Relaxed structures: SrLa2P2Cl2

One point defect at a time was put into SrLa2P2Cl2: La vacancy (site 2 of 2); P interstitial. The perfect cell has 28 atoms. Its lattice was held, and the atoms relaxed.

A neutral La vacancy (site 2 of 2) in SrLa2P2Cl2 (Cc), 28-atom cell, spin-polarized, relaxed in PBEsol (VASP):
27
Lattice="0.2387 -6.3111 -6.2444 0.2387 6.3111 -6.2444 9.1002 0 -0.3413" pbc="T T T"
Cl 5.55 0.016 -12.108
P 8.988 -0.997 -11.226
P 7.456 2.6 -9.91
Sr 6.195 -1.446 -9.692
La 9.415 0.755 -8.849
Cl 3.119 -0.009 -8.725
P 6.667 1.345 -8.317
Cl 9.092 -2.305 -8.153
Cl 4.354 4.287 -8.043
P 5.628 -3.159 -7.251
La 7.396 3.939 -7.24
La 2.89 -2.479 -7.121
P 1.085 3.082 -6.907
Sr 3.915 1.853 -6.595
Sr 8.17 -4.761 -6.52
Cl 9.074 -0.188 -5.635
La 2.354 5.55 -5.581
La 6.41 -1.4 -5.245
P 3.765 -0.663 -5.039
Cl 6.581 2.326 -4.941
Cl 1.617 -4.085 -4.704
La 0.548 2.43 -4.003
P 3.248 3.305 -3.927
Sr 1.491 -1.654 -3.182
Cl 7.168 -0.046 -2.662
La 4.325 0.923 -2.594
P 1.631 0.961 -1.666

A neutral P interstitial in SrLa2P2Cl2 (Cc), 28-atom cell, relaxed in PBEsol (VASP):
29
Lattice="0.2387 -6.3111 -6.2444 0.2387 6.3111 -6.2444 9.1002 0 -0.3413" pbc="T T T"
Cl 4.994 -0.108 -12.002
P 8.7 -0.75 -11.433
P 7.517 1.023 -10.802
Sr 6.091 -1.512 -9.591
Cl 2.921 0.117 -8.723
La 9.174 0.834 -8.64
Cl 9.144 -2.164 -8.321
Cl 4.393 4.005 -8.033
P 6.344 0.987 -7.795
La 7.34 3.742 -7.296
La 2.943 -2.408 -7.2
P 5.631 -3.227 -7.067
Sr 8.373 -4.558 -6.987
P 1.031 3.079 -6.778
Sr 3.749 1.71 -6.357
La 6.616 -0.908 -5.655
La 2.082 5.457 -5.508
Cl 0.371 -0.159 -5.4
Cl 2.005 -4.038 -4.885
P 3.927 -0.925 -4.852
Cl 6.718 2.355 -4.678
La 4.911 -3.957 -4.141
P 7.779 -3.196 -3.973
La 0.59 2.328 -3.966
P 3.237 3.276 -3.822
Sr 1.383 -1.746 -3.153
Cl 7.097 -0.173 -2.682
La 4.331 0.876 -2.501
P 1.628 0.87 -1.707
